Tetragonal Hf3SnS8 from first principles

Hf3SnS8 was derived from Hf3TiO8 (P-4m2; itself made from HfO2 by substitution) by replacing O by S, then replacing Ti by Sn.

VASP relaxed the cell in PBE, with PBE PAW potentials (S, Sn_d, Hf_pv), a 450 eV cutoff, Gaussian smearing of 0.02 eV. That geometry also served for the hybrid HSE06 (VASP). A copy was also relaxed with the machine-learned potential MACE-MPA-0.

Computing times, on virtual CPUs of a shared server
Method | k-points | One run
PBE (VASP) | 6×6×2 | 2.6 min on 1 CPU
r2SCAN+rVV10 (VASP) | 6×6×2 | 2.4 min on 6 CPUs
HSE06 (VASP) | 3×3×1 | 2.4 min on 2 CPUs
MACE-MPA-0 | n/a | under 1 s on 1 CPU
One run is the wall time to compute the 12-atom cell from scratch, at fixed geometry with those k-points, plus any analysis of its bands, orbitals and charges, which differs between methods.

A machine-learned potential finds that this structure, once disturbed, distorts and gains at least 126 meV per atom. The formation energy's elemental references include the S8 molecule.

Property | Method and value
Band gap (eV) | PBE gives 0.00, HSE06 gives 0.21
Formation energy (eV/atom) | PBE gives −1.014, MACE-MPA-0 gives −1.029
Volume per atom (Å³) | PBE gives 21.13, MACE-MPA-0 gives 21.16

It has no band gap in PBE.

At 0 K, MACE-MPA-0 finds it unstable, with imaginary vibration at the zone centre (down to 33i cm⁻¹).

Tetragonal, P-4m2 (No. 115), with a = 4.374 Å, c = 13.251 Å
S 2g (0, 1/2, 1/3), 2g (1/2, 0, 0.3982), 2g (1/2, 0, 0.1503), 2g (0, 1/2, 0.0932)
Sn 1d (0, 0, 1/2)
Hf 2f (1/2, 1/2, 0.2439), 1a (0, 0, 0)

Hf has 8 S at 2.49 to 2.99 Å; Sn has 8 S at 2.57 to 3.11 Å.